Trigonal TiTa2W3N6 from first principles

TiTa2W3N6 was modelled from TiTa2Nb3N6 (P3m1; itself made from NbN by substitution) by replacing Nb by W.

Method
We optimised the atoms and lattice with plane-wave r2SCAN, keeping the symmetry. We then ran the hybrid HSE06 on the result. For comparison we relaxed it with PBEsol and the machine-learned potential PET-OMat-S.

Computing times, on virtual CPUs of a shared AMD EPYC server
Method | k-points | One run
r2SCAN | 13×13×2 | 64 s on 1 CPU
PBEsol | 13×13×2 | 45 s on 1 CPU
r2SCAN+D3(BJ) | 13×13×2 | 50 s on 1 CPU
HSE06 | 12×12×2 | 52 s on 6 CPUs
PET-OMat-S | n/a | under 1 s on 1 CPU
PBEsol+DMFT (w2dynamics) | 16×16×2 | not given
One run is the wall time to compute the 12-atom cell from scratch, at fixed geometry with those k-points, plus any analysis of its bands, orbitals and charges, which differs between methods. DMFT's k-points and times are for primitive cells, which can have fewer atoms, and one run covers its bands and all the iterations of its loop.

HSE06 tends to make a metal's bands too wide and its moments too large, so a GGA is often nearer to measurement. The density of states is a broadened average over interpolated bands, and can be 20% or more from the value at the Fermi level itself.

Structure
The crystal is trigonal (P3m1). Its primitive cell in extended XYZ format, in Å:
12
Lattice="2.8914 0 0 -1.4457 2.504 0 0 0 17.0706" pbc="T T T"
N 1.446 0.835 17.049
N 1.446 0.835 2.842
N 1.446 0.835 5.748
N 1.446 0.835 8.502
N 1.446 0.835 11.364
N 1.446 0.835 14.247
Ti 0 0 9.958
W 0 0 1.404
W 0 0 7.165
W 0 0 15.64
Ta 0 0 4.285
Ta 0 0 12.754

Stability
At 0 K, r2SCAN finds an imaginary vibration in a supercell of 600 atoms, which may only come from too few k-points, though PBEsol finds no imaginary vibration in a supercell of 600 atoms.

Properties
Formation energy (eV/atom): r2SCAN gives −0.839, PBEsol gives −0.895, PET-OMat-S gives −0.799
Volume per atom (Å³): r2SCAN gives 10.30, PBEsol gives 10.15, PET-OMat-S gives 10.49
Bulk modulus (GPa): PBEsol gives 366, PET-OMat-S gives 325
Density of states within 0.4 eV of E_F (states/eV per atom): r2SCAN gives 0.36, HSE06 gives 0.28, PBEsol gives 0.37
Shear modulus (GPa): PBEsol gives 206, PET-OMat-S gives 169
Debye temperature from elasticity (K): PBEsol gives 582, PET-OMat-S gives 531

It has no band gap in r2SCAN. It has none in HSE06 either. Dynamical mean-field theory (PBEsol+DMFT in w2dynamics; U = 4.6 eV and J = 0.57 eV on Ti d; a static U of 6 eV on N p) describes the paramagnet at 600 K. Such results depend on U and J, and some true Mott insulators stay metals. The paramagnet is a Fermi liquid. It has a mass enhancement of 1.0 and no large unscreened d moment.